Relaxed structures: HfTa2C3

In HfTa2C3, one Hf atom in 5 was replaced by Mn, Zr or Mo. All runs used one cell of 30 atoms, in which the atoms and the lattice relaxed.

HfTa2C3 (I4/mmm), relaxed in r2SCAN (VASP):
{"group": "I4/mmm", "cell": {"a": 3.195, "c": 13.538}, "sites": [["C", "2b", 0, 0, 0.5], ["C", "4e", 0, 0, 0.1688], ["Hf", "2a", 0, 0, 0], ["Ta", "4e", 0, 0, 0.3338]]}

Mn substituting for Hf in HfTa2C3 (I4/mmm), 1 in 5, relaxed in r2SCAN (VASP):
{"group": "I4/m", "cell": {"a": 7.098, "c": 13.45}, "sites": [["C", "2b", 0, 0, 0.5], ["C", "4e", 0, 0, 0.1655], ["C", "8h", 0.0994, 0.2952, 0], ["C", "16i", 0.0999, 0.3003, 0.3311], ["Hf", "8h", 0.1045, 0.3036, 0.5], ["Mn", "2a", 0, 0, 0], ["Ta", "4e", 0, 0, 0.3376], ["Ta", "16i", 0.0968, 0.2957, 0.1642]]}

Mn substituting for Hf in HfTa2C3 (I4/mmm), 1 in 5, relaxed in PBEsol (VASP):
{"group": "I4/m", "cell": {"a": 7.053, "c": 13.376}, "sites": [["C", "2b", 0, 0, 0.5], ["C", "4e", 0, 0, 0.1642], ["C", "8h", 0.099, 0.2922, 0], ["C", "16i", 0.0996, 0.3003, 0.3312], ["Hf", "8h", 0.1027, 0.3038, 0.5], ["Mn", "2a", 0, 0, 0], ["Ta", "4e", 0, 0, 0.3363], ["Ta", "16i", 0.0981, 0.2967, 0.1647]]}

Zr substituting for Hf in HfTa2C3 (I4/mmm), 1 in 5, relaxed in r2SCAN (VASP):
{"group": "I4/m", "cell": {"a": 7.152, "c": 13.552}, "sites": [["C", "2b", 0, 0, 0.5], ["C", "4e", 0, 0, 0.1701], ["C", "8h", 0.1006, 0.3023, 0], ["C", "16i", 0.1002, 0.3, 0.3311], ["Hf", "8h", 0.1003, 0.2997, 0.5], ["Ta", "4e", 0, 0, 0.3337], ["Ta", "16i", 0.1, 0.3002, 0.1662], ["Zr", "2a", 0, 0, 0]]}

Zr substituting for Hf in HfTa2C3 (I4/mmm), 1 in 5, relaxed in PBEsol (VASP):
{"group": "I4/m", "cell": {"a": 7.11, "c": 13.475}, "sites": [["C", "2b", 0, 0, 0.5], ["C", "4e", 0, 0, 0.1698], ["C", "8h", 0.1005, 0.302, 0], ["C", "16i", 0.1002, 0.3, 0.3313], ["Hf", "8h", 0.1003, 0.2997, 0.5], ["Ta", "4e", 0, 0, 0.3339], ["Ta", "16i", 0.1, 0.3002, 0.1662], ["Zr", "2a", 0, 0, 0]]}

Mo substituting for Hf in HfTa2C3 (I4/mmm), 1 in 5, relaxed in r2SCAN (VASP):
{"group": "I4/m", "cell": {"a": 7.119, "c": 13.485}, "sites": [["C", "2b", 0, 0, 0.5], ["C", "4e", 0, 0, 0.1677], ["C", "8h", 0.1007, 0.2985, 0], ["C", "16i", 0.1001, 0.3007, 0.331], ["Hf", "8h", 0.1014, 0.3023, 0.5], ["Mo", "2a", 0, 0, 0], ["Ta", "4e", 0, 0, 0.3352], ["Ta", "16i", 0.0974, 0.2967, 0.1651]]}

Mo substituting for Hf in HfTa2C3 (I4/mmm), 1 in 5, relaxed in PBEsol (VASP):
{"group": "I4/m", "cell": {"a": 7.076, "c": 13.412}, "sites": [["C", "2b", 0, 0, 0.5], ["C", "4e", 0, 0, 0.1668], ["C", "8h", 0.1003, 0.2968, 0], ["C", "16i", 0.1, 0.3008, 0.3312], ["Hf", "8h", 0.1005, 0.3022, 0.5], ["Mo", "2a", 0, 0, 0], ["Ta", "4e", 0, 0, 0.3343], ["Ta", "16i", 0.0987, 0.2978, 0.1654]]}
